Computed properties of CuGeBiSe (R3m)

CuGeBiSe was built from CuGeAsSe (R3m) by replacing As by Bi.

Method
Structure relaxed by r2SCAN in the program VASP. Relaxed separately: PBEsol (VASP) and the machine-learned potential MACE-MPA-0.

Computing times, on virtual CPUs of a shared Intel Xeon server
Method | k-points | One run
r2SCAN (VASP) | 12×12×12 | not given
r2SCAN (GPAW) | 12×12×12 | 6.4 min on 8 CPUs
PBEsol (VASP) | 12×12×12 | not given
OFR2 (VASP) | 12×12×12 | not given
revTPSS (VASP) | 12×12×12 | not given
HSE06 (VASP) | 10×10×10 | not given
MACE-MPA-0 | n/a | under 1 s on 1 CPU
One run is the wall time to compute the 4-atom cell from scratch, at fixed geometry with those k-points, plus any analysis of its bands, orbitals and charges, which differs between methods. HSE06 (VASP) takes its exact exchange from every second k-point along each axis.

The density of states is a broadened average over interpolated bands, and can be 20% or more from the value at the Fermi level itself.

Structure
data_CuGeBiSe
_symmetry_space_group_name_H-M 'R3m'
_symmetry_Int_Tables_number 160
_cell_length_a 4.178
_cell_length_b 4.178
_cell_length_c 20.451
_cell_angle_alpha 90
_cell_angle_beta 90
_cell_angle_gamma 120
loop_
_atom_site_label
_atom_site_fract_x
_atom_site_fract_y
_atom_site_fract_z
Cu1 0 0 0.9876
Ge1 0 0 0.5191
Bi1 0 0 0.1232
Se1 0 0 0.6367

Stability
At 0 K, MACE-MPA-0 finds no imaginary vibration in a supercell of 16 atoms.

Properties
Method | Formation energy (eV/atom) | Volume per atom (Å³) | Bulk modulus (GPa) | Density of states at E_F (states/eV per atom)
r2SCAN | −0.052 | 25.76 | n/a | 0.10
PBEsol | −0.003 | 25.16 | n/a | 0.14
MACE-MPA-0 | −0.052 | 26.67 | 47 | n/a

It has no band gap in r2SCAN.